Relaxed structures: Mg5ZnO6

Films of Mg5ZnO6 with (010) faces were cut to different thicknesses. Each has the bulk's composition, and bare surfaces. The in-plane lattice was held at the bulk's, and all atoms relaxed.

Mg5ZnO6 (Cmmm), relaxed in r2SCAN (VASP):
{"group": "Cmmm", "cell": {"a": 4.21, "b": 12.635, "c": 4.209}, "sites": [["Mg", "2a", 0, 0, 0], ["Mg", "4i", 0, 0.3332, 0], ["Mg", "4j", 0, 0.1658, 0.5], ["O", "2b", 0, 0.5, 0], ["O", "2d", 0, 0, 0.5], ["O", "4i", 0, 0.1659, 0], ["O", "4j", 0, 0.3307, 0.5], ["Zn", "2c", 0, 0.5, 0.5]]}

The (010) surface of Mg5ZnO6 (Cmmm), 6.3 Å film, relaxed in r2SCAN (VASP):
12
Lattice="4.2095 0 0 0 4.2095 0 0 0 17.2809" pbc="T T F"
O 2.105 0 6.463
O 0 2.105 6.539
Mg 0 0 6.563
Mg 2.105 2.105 6.563
O 0 0 8.64
Zn 2.105 0 8.64
Mg 0 2.105 8.64
O 2.105 2.105 8.64
Mg 0 0 10.718
O 0 2.105 10.742
Mg 2.105 2.105 10.718
O 2.105 0 10.818

The (010) surface of Mg5ZnO6 (Cmmm), 12.7 Å film, relaxed in r2SCAN (VASP):
24
Lattice="4.2092 0 0 0 4.2097 0 0 0 23.6139" pbc="T T F"
O 2.105 0 6.464
O 0 2.105 6.546
Mg 0 0 6.571
Mg 2.105 2.105 6.569
Zn 2.105 0 8.629
Mg 0 2.105 8.648
O 2.105 2.105 8.65
O 0 0 8.653
O 0 2.105 10.744
Mg 2.105 2.105 10.745
Mg 0 0 10.757
O 2.105 0 10.783
O 2.105 2.105 12.831
O 0 0 12.87
Mg 2.105 0 12.869
Mg 0 2.105 12.857
Mg 0 0 14.965
O 2.105 0 14.964
O 0 2.105 14.961
Zn 2.105 2.105 14.985
Mg 2.105 0 17.045
Mg 0 2.105 17.043
O 0 0 17.068
O 2.105 2.105 17.15

The (010) surface of Mg5ZnO6 (Cmmm), 19.0 Å film, relaxed in r2SCAN (VASP):
36
Lattice="4.2092 0 0 0 4.2097 0 0 0 29.9469" pbc="T T F"
O 2.105 0 6.472
Mg 0 0 6.578
O 0 2.105 6.554
Mg 2.105 2.105 6.577
Zn 2.105 0 8.638
O 0 0 8.659
Mg 0 2.105 8.655
O 2.105 2.105 8.657
Mg 0 0 10.762
O 2.105 0 10.79
O 0 2.105 10.751
Mg 2.105 2.105 10.752
O 2.105 2.105 12.835
O 0 0 12.877
Mg 2.105 0 12.876
Mg 0 2.105 12.867
Mg 0 0 14.973
O 2.105 0 14.973
O 0 2.105 14.973
Zn 2.105 2.105 14.973
O 0 0 17.07
Mg 2.105 0 17.071
Mg 0 2.105 17.08
O 2.105 2.105 17.112
Mg 0 0 19.185
O 2.105 0 19.157
O 0 2.105 19.196
Mg 2.105 2.105 19.195
O 0 0 21.288
Zn 2.105 0 21.309
Mg 0 2.105 21.292
O 2.105 2.105 21.29
Mg 0 0 23.369
O 0 2.105 23.393
Mg 2.105 2.105 23.37
O 2.105 0 23.475
